Relaxed structures: IrCoSi4

Films of IrCoSi4 with (11-20) faces were cut to different thicknesses. Each has the bulk's composition, and bare surfaces. Indices refer to the conventional cell of the ordered crystal (R-3m). On the cubic axes of the simpler crystal in which Co and Ir aren't told apart, (11-20) is of the type {110}. The in-plane lattice was held at the bulk's, and all atoms relaxed.

The (11-20) surface of IrCoSi4 (R-3m), 3.9 Å film, relaxed in PBE (VASP):
12
Lattice="6.8919 0 0 -2.1898 6.3623 0 0 0 14.9424" pbc="T T F"
Co 3.446 0 6.439
Si 3.32 2.379 6.52
Ir -1.095 3.181 6.521
Si 1.382 3.983 6.52
Si 5.524 0.795 6.692
Si -0.822 5.568 6.692
Si 0.273 2.386 8.25
Si 4.429 3.976 8.25
Ir 0 0 8.421
Si 2.477 0.802 8.422
Si 2.225 5.56 8.422
Co 2.351 3.181 8.503

The (11-20) surface of IrCoSi4 (R-3m), 5.8 Å film, relaxed in PBE (VASP):
18
Lattice="6.8919 0 0 -2.1898 6.3623 0 0 0 16.8848" pbc="T T F"
Si 5.561 0.775 6.55
Ir -1.095 3.181 6.521
Si -0.859 5.587 6.55
Co 3.446 0 6.57
Si 3.443 2.344 6.574
Si 1.259 4.018 6.574
Ir 0 0 8.442
Si 2.394 0.828 8.442
Si 0.144 2.464 8.442
Co 2.351 3.181 8.442
Si 4.558 3.899 8.442
Si 2.308 5.535 8.442
Co 3.446 0 10.315
Si 5.561 0.775 10.335
Si 3.443 2.344 10.311
Si 1.259 4.018 10.311
Si -0.859 5.587 10.335
Ir -1.095 3.181 10.364

The (11-20) surface of IrCoSi4 (R-3m), 7.8 Å film, relaxed in PBE (VASP):
24
Lattice="6.8919 0 0 -2.1898 6.3623 0 0 0 18.8272" pbc="T T F"
Si 3.396 2.366 6.549
Ir -1.095 3.181 6.465
Si 1.306 3.997 6.549
Co 3.446 0 6.569
Si 5.548 0.795 6.582
Si -0.846 5.568 6.582
Ir 0 0 8.432
Si 2.384 0.84 8.439
Si 0.162 2.469 8.383
Si 4.54 3.894 8.383
Si 2.318 5.522 8.439
Co 2.351 3.181 8.501
Co 3.446 0 10.326
Si 5.635 0.712 10.445
Si 3.413 2.341 10.388
Ir -1.095 3.181 10.395
Si 1.29 4.021 10.388
Si -0.932 5.65 10.445
Si 0.249 2.386 12.245
Si 4.454 3.976 12.245
Si 2.401 0.815 12.278
Co 2.351 3.181 12.258
Si 2.301 5.547 12.278
Ir 0 0 12.362
